Monoclinic Nb2WMo8 from first principles

This crystal was derived from W3Mo8 (C2/m) by replacing 66.7% of the W by Nb in an ordered pattern.

r2SCAN: meta-GGA DFT, gave the structure
PBEsol: plane-wave DFT, relaxed for itself
PET-OMat-S: machine-learned potential, relaxed for itself

Computing times, on virtual CPUs of a shared AMD EPYC server
Method | k-points | One run
r2SCAN | 10×10×3 | 2.7 min on 1 CPU
PBEsol | 10×10×3 | 2.1 min on 1 CPU
r2SCAN+D3(BJ)-ATM+SOC | 10×10×3 | 2.1 min on 4 CPUs
PET-OMat-S | n/a | under 1 s on 1 CPU
One run is the wall time to compute the 11-atom cell from scratch, at fixed geometry with those k-points, plus any analysis of its bands, orbitals and charges, which differs between methods.

The density of states is a broadened average over interpolated bands, and can be 20% or more from the value at the Fermi level itself.

Property | Method and value
Formation energy (eV/atom) | r2SCAN gives −0.069, PBEsol gives −0.068, PET-OMat-S gives −0.058
Volume per atom (Å³) | r2SCAN gives 16.03, PBEsol gives 15.70, PET-OMat-S gives 16.24
Bulk modulus (GPa) | r2SCAN gives 258, PBEsol gives 267, PET-OMat-S gives 239
Density of states within 0.4 eV of E_F (states/eV per atom) | r2SCAN gives 0.50, PBEsol gives 0.53
Shear modulus (GPa) | r2SCAN gives 118, PBEsol gives 121, PET-OMat-S gives 101
Debye temperature from elasticity (K) | r2SCAN gives 438, PBEsol gives 442, PET-OMat-S gives 407

It has no band gap in r2SCAN, and the states at the Fermi level are mainly Mo d.

At 0 K, PBEsol finds no imaginary vibration at the zone centre.

The crystal is monoclinic, Cm (No. 8), with a = 10.061 Å, b = 3.171 Å, c = 11.458 Å, β = 105.2°. Its sites are Mo 2a (0.8187, 0, 0.7266), 2a (0.1794, 0, 0.2721), 2a (0.7296, 0, 0.0913), 2a (0.2704, 0, 0.9070), 2a (0.6383, 0, 0.4565), 2a (0.3623, 0, 0.5481), 2a (0.5468, 0, 0.8158), 2a (0.4546, 0, 0.1818); Nb 2a (0.9998, 0, 0.9994), 2a (0.9093, 0, 0.3644); W 2a (0.0907, 0, 0.6369).